Relaxed structures: YNb6Sn6

The amount of Al in YNb6Sn6 was varied, by putting it in place of one Sn atom (site 2 of 3) in cells of 52 and 13 atoms. In each cell the atoms and the lattice relaxed.

YNb6Sn6 (P6/mmm), relaxed in PBE (VASP):
{"group": "P6/mmm", "cell": {"a": 5.795, "c": 9.614}, "sites": [["Nb", "6i", 0, 0.5, 0.2507], ["Sn", "2c", "1/3", "2/3", 0], ["Sn", "2d", "1/3", "2/3", 0.5], ["Sn", "2e", 0, 0, 0.1707], ["Y", "1b", 0, 0, 0.5]]}

YNb6Sn6 (P6/mmm), relaxed in r2SCAN (VASP):
{"group": "P6/mmm", "cell": {"a": 5.802, "c": 9.582}, "sites": [["Nb", "6i", 0, 0.5, 0.2503], ["Sn", "2c", "1/3", "2/3", 0], ["Sn", "2d", "1/3", "2/3", 0.5], ["Sn", "2e", 0, 0, 0.1703], ["Y", "1b", 0, 0, 0.5]]}

Al substituting for Sn (site 2 of 3) in YNb6Sn6 (P6/mmm), 4.17% Al, relaxed in PBE (VASP):
{"group": "Fmm2", "cell": {"a": 11.575, "b": 19.23, "c": 20.049}, "sites": [["Al", "4a", 0, 0, 0.6667], ["Nb", "8c", 0, 0.1245, 0.7489], ["Nb", "8c", 0, 0.1252, 0.2499], ["Nb", "16e", 0.1233, 0.1245, 0.6256], ["Nb", "16e", 0.1248, 0.1252, 0.1249], ["Nb", "16e", 0.1249, 0.1251, 0.8752], ["Nb", "16e", 0.1252, 0.1252, 0.375], ["Nb", "16e", 0.2497, 0.1252, 0], ["Sn", "4a", 0, 0, 0.1662], ["Sn", "4a", 0, 0, 0.3333], ["Sn", "4a", 0, 0, 0.8298], ["Sn", "8b", 0.25, 0.25, 0.0836], ["Sn", "8b", 0.25, 0.25, 0.4167], ["Sn", "8c", 0, 0.0853, 0.5004], ["Sn", "8c", 0, 0.0873, 0], ["Sn", "8c", 0, 0.2498, 0.8331], ["Sn", "8c", 0, 0.2499, 0.1666], ["Sn", "8d", 0.2449, 0, 0.585], ["Sn", "8d", 0.2492, 0, 0.917], ["Sn", "16e", 0.2494, 0.0863, 0.7498], ["Y", "8b", 0.25, 0.25, 0.2501], ["Y", "8c", 0, 0.2491, 0.4999]]}

Al substituting for Sn (site 2 of 3) in YNb6Sn6 (P6/mmm), 16.7% Al, relaxed in PBE (VASP):
{"group": "P-6m2", "cell": {"a": 5.765, "c": 9.593}, "sites": [["Al", "1e", "2/3", "1/3", 0], ["Nb", "6n", 0.5028, 0.0057, 0.2481], ["Sn", "1c", "1/3", "2/3", 0], ["Sn", "1d", "1/3", "2/3", 0.5], ["Sn", "1f", "2/3", "1/3", 0.5], ["Sn", "2g", 0, 0, 0.174], ["Y", "1b", 0, 0, 0.5]]}

Al substituting for Sn (site 2 of 3) in YNb6Sn6 (P6/mmm), 16.7% Al, relaxed in r2SCAN (VASP):
{"group": "P-6m2", "cell": {"a": 5.771, "c": 9.574}, "sites": [["Al", "1e", "2/3", "1/3", 0], ["Nb", "6n", 0.5025, 0.005, 0.2478], ["Sn", "1c", "1/3", "2/3", 0], ["Sn", "1d", "1/3", "2/3", 0.5], ["Sn", "1f", "2/3", "1/3", 0.5], ["Sn", "2g", 0, 0, 0.1745], ["Y", "1b", 0, 0, 0.5]]}
